Crystal record: Sc4FeCo3Rh4 (P2/m)

Sc4FeCo3Rh4 was modelled from ScFeRh (Imma; itself made from DyFe2 by substitution) by replacing 75% of the Fe by Co in an ordered pattern.

VASP relaxed the cell in PBE, with PBE PAW potentials (Sc_sv, Fe, Co, Rh_pv), a 450 eV cutoff, Gaussian smearing of 0.1 eV. A copy was also relaxed with the machine-learned potential PET-OMat-S.

Computing times, on virtual CPUs of a shared server
Method | k-points | One run
PBE (VASP) | 6×6×4 | 3.3 min on 16 CPUs
PET-OMat-S | n/a | under 1 s on 1 CPU
One run is the wall time to compute the 12-atom cell from scratch, at fixed geometry with those k-points, plus any analysis of its bands, orbitals and charges, which differs between methods.

The density of states is a broadened average over interpolated bands, and can be 20% or more from the value at the Fermi level itself. Bulk Sc4FeCo3Rh4 was computed with parallel spins. At its relaxed geometry under PBE, one antiparallel start ends about 15 meV per magnetic atom higher, and no other order was tried.

The crystal is monoclinic (P2/m). Its primitive cell in POSCAR format:
Sc4FeCo3Rh4
1.0
4.8109 0 0.0518
0 5.3065 0
0.0771 0 7.1472
Sc Co Fe Rh
4 3 1 4
Direct
0.2511 0.5 0.6328
0.7464 0 0.13
0.2536 0 0.87
0.7489 0.5 0.3672
0 0.5 0
0.5 0 0.5
0.5 0.5 0
0 0 0.5
0.7535 0.251 0.7502
0.2465 0.749 0.2498
0.2465 0.251 0.2498
0.7535 0.749 0.7502

Property | PBE | PET-OMat-S
Formation energy (eV/atom) | −0.541 | −0.542
Spin moment per atom (μB) | 0.45 | n/a
Volume per atom (Å³) | 15.20 | 15.24
Bulk modulus (GPa) | n/a | 131
Density of states within 0.4 eV of E_F (states/eV per atom) | 1.02 | n/a

It has no band gap in PBE, and the states at the Fermi level are mainly Co d and Rh d. Local-orbital LDA in the program SIESTA disagrees on the spin moment per atom, giving 0.29 μB.

At 0 K, PET-OMat-S finds no imaginary vibration in a supercell of 48 atoms.